Ag4SiGeS6 (P1)

This crystal was built from Cu2SiS3 (Cc) by replacing 50% of the Si by Ge in an ordered pattern, then replacing Cu by Ag.

Structure relaxed by r2SCAN in the program VASP. Also run on that structure: G0W0@r2SCAN (VASP).

Computing times, on virtual CPUs of a shared Intel Xeon server
Method | k-points | One run
r2SCAN (VASP) | 5×5×4 | not given
r2SCAN (GPAW) | 5×5×4 | 9.8 min on 8 CPUs
MS2 (VASP) | 5×5×4 | not given
TASK (VASP) | 5×5×4 | not given
DD-PBE0 (VASP) | 3×3×2 | not given
HSE06 (VASP) | 3×3×3 | not given
G0W0@r2SCAN (VASP) | 3×3×2 | not given
evGW0@r2SCAN (VASP) | 2×2×2 | not given
One run is the wall time to compute the 12-atom cell from scratch, at fixed geometry with those k-points, plus any analysis of its bands, orbitals and charges, which differs between methods. One run of DD-PBE0 (VASP) leaves out the run for its permittivity. Semilocal runs correct the energies, forces and stresses of HSE06 (VASP) for a coarse k-mesh, and a single run's time leaves them out.

The G0W0@r2SCAN gap is rough, as its basis and k-mesh aren't fully converged. The formation energy's elemental references include the S8 molecule.

data_Ag4SiGeS6
_symmetry_space_group_name_H-M 'P1'
_symmetry_Int_Tables_number 1
_cell_length_a 6.528
_cell_length_b 6.659
_cell_length_c 7.004
_cell_angle_alpha 61.82
_cell_angle_beta 83.51
_cell_angle_gamma 75.4
loop_
_atom_site_label
_atom_site_fract_x
_atom_site_fract_y
_atom_site_fract_z
Ge1 0.0289 0.3839 0.1581
Si1 0.5244 0.5506 0.8392
S1 0.1054 0.0453 0.1633
S2 0.601 0.2277 0.8402
S3 0.5968 0.8356 0.5627
S4 0.1038 0.3941 0.4477
S5 0.1759 0.6615 0.8684
S6 0.6617 0.5347 0.1214
Ag1 0.005 0.0915 0.8004
Ag2 0.5097 0.8923 0.1968
Ag3 0.5006 0.2796 0.4788
Ag4 0.9916 0.7546 0.523

At 0 K, the machine-learned potential PET-OMat-S finds no imaginary vibration in a supercell of 24 atoms.

Method | Band gap (eV) | Formation energy (eV/atom) | Volume per atom (Å³) | Harmonic-mean electron mass (m_e)
r2SCAN | 1.26 | −0.384 | 21.64 | 0.211
G0W0@r2SCAN | 2.00 | n/a | n/a | n/a

In r2SCAN the gap is nearly direct; the valence edge is mainly S p and Ag d. The self-consistent evGW0@r2SCAN in the program VASP gives a band gap of 2.09 eV. TASK in the program VASP disagrees on the harmonic-mean electron mass, giving 0.312 m_e. LDA in the program Quantum ESPRESSO disagrees on the band gap, giving 0.70 eV.